Computed properties of Cs3FeSe4 (I4/mmm)

This crystal was modelled from Cs3OsO4 (I4/mmm) by replacing Os by Fe, then replacing O by Se.

HSE06: hybrid DFT (VASP), gave the structure
PBEsol+SOC: plane-wave DFT (VASP), at the HSE06 geometry
SCAN+rVV10: meta-GGA DFT (VASP), at the HSE06 geometry

Computing times, on virtual CPUs of a shared Intel Xeon server
Method | k-points | One run
HSE06 (VASP) | 3×3×3 | 14 min on 16 CPUs
r2SCAN (VASP) | 8×8×8 | 6.5 min on 16 CPUs
PBEsol+SOC (VASP) | 8×8×8 | 5.6 min on 16 CPUs
LAK (VASP) | 8×8×8 | 33 min on 8 CPUs
SCAN+rVV10 (VASP) | 8×8×8 | 10 min on 8 CPUs
One run is the wall time to compute the 8-atom cell from scratch, at fixed geometry with those k-points, plus any analysis of its bands, orbitals and charges, which differs between methods. Semilocal runs correct the energies, forces and stresses of HSE06 (VASP) for a coarse k-mesh, and a single run's time leaves them out.

A machine-learned potential finds that this structure, once disturbed, distorts and gains at least 89 meV per atom. SCAN+rVV10 is the meta-GGA SCAN with nonlocal correlation for dispersion forces. SCAN+rVV10 typically makes a semiconductor's gap 0.8 eV too narrow. The HSE06 k-mesh is coarse, which can put its gap about 0.05 eV off. Bulk Cs3FeSe4 was computed with parallel spins. At its relaxed geometry under PBEsol, one antiparallel start ends about 20 meV per magnetic atom lower, so the moment, gap and stability given are not the ground state's. That test may not hold for HSE06, which finds much larger moments.

The crystal is tetragonal (I4/mmm). Its primitive cell in JSON:
{"lattice_angstrom": [[-4.1545, 4.1545, 4.7402], [4.1545, -4.1545, 4.7402], [4.1545, 4.1545, -4.7402]], "species": ["Se", "Se", "Se", "Se", "Cs", "Cs", "Cs", "Fe"], "fractional": [[0.3018, 0.3018, 0.6036], [0.6982, 0.6982, 0.3964], [0.3018, 0.6982, 0.0], [0.6982, 0.3018, 0.0], [0.0, 0.0, 0.0], [0.75, 0.25, 0.5], [0.25, 0.75, 0.5], [0.5, 0.5, 0.0]]}

Property | Method and value
Band gap (eV) | HSE06 gives 0.61, PBEsol+SOC gives 0.00, SCAN+rVV10 gives 0.19
Formation energy (eV/atom) | HSE06 gives −0.746
Spin moment per atom (μB) | HSE06 gives 0.62, PBEsol+SOC gives 0.48, SCAN+rVV10 gives 0.62
Volume per atom (Å³) | HSE06 gives 40.91

In HSE06 the valence edge is mainly Se p. PBEsol+DMFT in the program w2dynamics has no result, as it moved more charge than its fixed density allows.